LaAu3As2 (C2/m)

The starting structure is a calculated one from the Alexandria database (agm005876284).

VASP relaxed the cell in PBEsol, with PBE PAW potentials (As, La, Au), a 500 eV cutoff, Gaussian smearing of 0.1 eV. That geometry also served for r2SCAN (VASP). A copy was also relaxed with the machine-learned potential PET-OMAD-S.

Computing times, on virtual CPUs of a shared Intel Xeon server
Method | k-points | One run
PBEsol (VASP) | 7×5×7 | 6.6 min on 4 CPUs
r2SCAN (VASP) | 7×5×7 | 6.2 min on 8 CPUs
PET-OMAD-S | n/a | under 1 s on 1 CPU
One run is the wall time to compute the 12-atom cell from scratch, at fixed geometry with those k-points, plus any analysis of its bands, orbitals and charges, which differs between methods.

The density of states is a broadened average over interpolated bands, and can be 20% or more from the value at the Fermi level itself.

Monoclinic, C2/m (No. 12), with a = 16.099 Å, b = 4.410 Å, c = 7.782 Å, β = 115.3°
As 4i (0.2129, 0, 0.684), 4i (0.5060, 0, 0.203)
La 4i (0.1406, 0, 0.242)
Au 4i (0.0693, 0, 0.773), 4i (0.3146, 0, 0.034), 4i (0.3771, 0, 0.447)

Property | Method and value
Formation energy (eV/atom) | PBEsol gives −0.497, PET-OMAD-S gives −0.491
Volume per atom (Å³) | PBEsol gives 20.81, PET-OMAD-S gives 20.94
Bulk modulus (GPa) | PET-OMAD-S gives 78
Density of states within 0.4 eV of E_F (states/eV per atom) | PBEsol gives 0.22, r2SCAN gives 0.17

It has no band gap in PBEsol.

At 0 K, PET-OMAD-S finds no imaginary vibration in a supercell of 24 atoms.